Relaxed structures: LiLaC2O6

In LiLaC2O6, one O atom in 24 (site 3 of 3) was replaced by S or Cl. All runs used one cell of 40 atoms, in which the atoms and the lattice relaxed.

LiLaC2O6 (C2/c), relaxed in HSE06:
{"group": "C2/c", "cell": {"a": 10.173, "b": 7.873, "c": 6.922, "beta": 125.07}, "sites": [["C", "8f", 0.232, 0.4434, 0.1273], ["La", "4e", 0, 0.1959, 0.25], ["Li", "4e", 0, 0.2478, 0.75], ["O", "8f", 0.1214, 0.0846, 0.6974], ["O", "8f", 0.123, 0.3331, 0.059], ["O", "8f", 0.2035, 0.4142, 0.5221]]}

LiLaC2O6 (C2/c), relaxed in r2SCAN+D3(BJ):
{"group": "C2/c", "cell": {"a": 10.137, "b": 7.853, "c": 6.844, "beta": 124.63}, "sites": [["C", "8f", 0.232, 0.4422, 0.1272], ["La", "4e", 0, 0.1943, 0.25], ["Li", "4e", 0, 0.2472, 0.75], ["O", "8f", 0.121, 0.0852, 0.6955], ["O", "8f", 0.124, 0.3297, 0.0588], ["O", "8f", 0.2024, 0.4146, 0.5209]]}

Cl substituting for O (site 3 of 3) in LiLaC2O6 (C2/c), 1 in 24, spin-polarized, relaxed in HSE06:
40
Lattice="1.2096 -3.9958 5.5943 1.0789 4.1739 5.7454 -10.2846 0.1659 0.0995" pbc="T T T"
O -9.916 0.824 1.279
C -9.048 0.543 2.193
O -9.019 -0.664 2.604
O -8.284 1.442 2.67
O -5.272 0.847 2.997
O -6.124 -1.209 3.149
C -5.309 -0.314 3.524
O -1.412 -0.641 3.79
Li -2.999 -1.855 4.142
La -8.058 -2.321 4.297
La -3.092 1.6 4.272
Li -8.205 2.221 4.389
O -4.443 -0.549 4.451
O 0.704 3.389 4.7
C -0.653 -0.388 4.816
C -5.995 3.772 5.112
O 0.288 -1.166 5.172
O -0.922 0.665 5.491
O -5.198 2.861 5.465
O -5.958 -3.267 5.563
O -7.106 -0.541 5.861
O -3.034 -2.018 6.059
O -8.164 1.406 6.088
Cl -2.174 3.405 6.071
C -1.903 -2.388 6.378
C -7.27 0.583 6.458
O -3.596 0.809 6.946
Li 0.419 -1.812 7.05
La 0.235 2.364 7.144
La -5.093 -1.362 7.238
Li -4.991 2.178 7.178
O -6.478 0.84 7.437
O -1.338 -2.525 7.463
C -2.773 0.546 7.909
O -1.841 1.339 8.258
O -2.966 -0.552 8.529
O 1.244 0.795 8.756
O 0.304 -1.209 8.87
C 1.117 -0.363 9.31
O -5.601 -0.406 9.706

Cl substituting for O (site 3 of 3) in LiLaC2O6 (C2/c), 1 in 24, spin-polarized, relaxed in PBEsol:
40
Lattice="1.2032 -3.9765 5.5914 1.1779 4.1313 5.7037 -10.1009 0.0365 -0.0209" pbc="T T T"
O -9.647 0.701 1.095
O -2.309 1.219 1.812
C -8.818 0.43 2.061
O -8.854 -0.765 2.529
O -8.043 1.333 2.537
O -5.072 0.719 2.863
O -5.999 -1.314 3.074
C -5.173 -0.419 3.453
O -1.382 -0.628 3.782
Li -2.888 -1.936 4.128
La -7.907 -2.433 4.184
La -2.974 1.497 4.183
Li -8.011 2.106 4.25
O -4.355 -0.638 4.445
C -0.603 -0.361 4.806
C -5.79 3.599 4.95
O 0.294 -1.183 5.199
O -5.076 2.608 5.3
O -5.754 -3.365 5.437
O -0.811 0.744 5.425
O -6.96 -0.668 5.758
O -2.736 -2.002 6.016
O -7.964 1.327 5.964
Cl -2.279 3.297 6.082
C -1.693 -2.63 6.302
C -7.085 0.476 6.343
O -3.425 0.679 6.832
Li 0.52 -1.759 7.042
La -4.89 -1.457 7.075
Li -4.789 2.068 7.051
La 0.286 2.454 7.097
O -6.273 0.726 7.321
C -2.608 0.451 7.82
O -1.691 1.275 8.174
O -2.793 -0.648 8.459
O 1.28 0.84 8.693
O 0.289 -1.159 8.839
C 1.117 -0.306 9.274
O -5.43 -0.502 9.539
O 1.901 -0.55 10.287

Cl substituting for O (site 3 of 3) in LiLaC2O6 (C2/c), 1 in 24, spin-polarized, relaxed in r2SCAN:
40
Lattice="1.2068 -4.0005 5.5966 1.1783 4.161 5.7131 -10.1743 0.0404 -0.009" pbc="T T T"
O -9.72 0.727 1.118
O -2.33 1.278 1.804
C -8.892 0.442 2.077
O -8.917 -0.757 2.523
O -8.121 1.338 2.564
O -5.122 0.72 2.882
O -6.035 -1.314 3.071
C -5.213 -0.423 3.454
O -1.386 -0.638 3.788
Li -2.925 -1.936 4.127
La -7.962 -2.441 4.19
La -3.002 1.51 4.202
Li -8.074 2.129 4.269
O -4.392 -0.651 4.436
C -0.608 -0.365 4.808
C -5.847 3.618 4.978
O 0.295 -1.175 5.198
O -5.14 2.628 5.33
O -0.825 0.733 5.43
O -5.797 -3.399 5.452
O -7.013 -0.655 5.773
O -2.763 -1.992 6.017
O -8.017 1.333 5.973
Cl -2.307 3.32 6.11
C -1.704 -2.576 6.308
C -7.141 0.488 6.355
O -3.462 0.686 6.869
Li 0.528 -1.765 7.049
La -4.94 -1.47 7.096
Li -4.831 2.071 7.07
La 0.277 2.455 7.105
O -6.334 0.739 7.333
C -2.644 0.451 7.851
O -1.726 1.268 8.207
O -2.827 -0.648 8.483
O 1.281 0.836 8.714
O 0.303 -1.162 8.844
C 1.125 -0.314 9.284
O -5.482 -0.508 9.576
O 1.907 -0.563 10.292

Cl substituting for O (site 3 of 3) in LiLaC2O6 (C2/c), 1 in 24, spin-polarized, relaxed in r2SCAN+D3(BJ):
40
Lattice="1.1949 -3.9752 5.5914 1.2127 4.1276 5.6931 -10.0973 -0.0173 -0.0444" pbc="T T T"
O -9.598 0.673 1.052
O -2.223 1.136 1.773
C -8.797 0.395 2.033
O -8.854 -0.792 2.503
O -8.029 1.291 2.522
O -5.049 0.662 2.848
O -5.978 -1.36 3.041
C -5.153 -0.476 3.427
O -1.366 -0.642 3.801
La -7.906 -2.475 4.147
Li -2.868 -1.98 4.14
La -2.958 1.459 4.166
Li -8.003 2.068 4.225
O -4.342 -0.706 4.417
C -0.586 -0.355 4.815
C -5.772 3.52 4.923
O 0.3 -1.171 5.224
O -5.112 2.499 5.275
O -5.718 -3.441 5.407
O -0.784 0.76 5.407
O -6.947 -0.693 5.727
O -7.944 1.297 5.932
O -2.637 -1.976 6.021
Cl -2.367 3.284 6.08
C -1.625 -2.649 6.28
C -7.073 0.447 6.313
O -3.405 0.636 6.827
Li 0.56 -1.747 7.044
La -4.87 -1.507 7.041
Li -4.765 2.015 7.021
La 0.277 2.497 7.079
O -6.269 0.689 7.295
C -2.596 0.424 7.821
O -1.692 1.256 8.173
O -2.775 -0.668 8.465
O 1.269 0.856 8.686
O 0.291 -1.142 8.813
C 1.108 -0.289 9.255
O -5.425 -0.555 9.518
O 1.884 -0.541 10.268
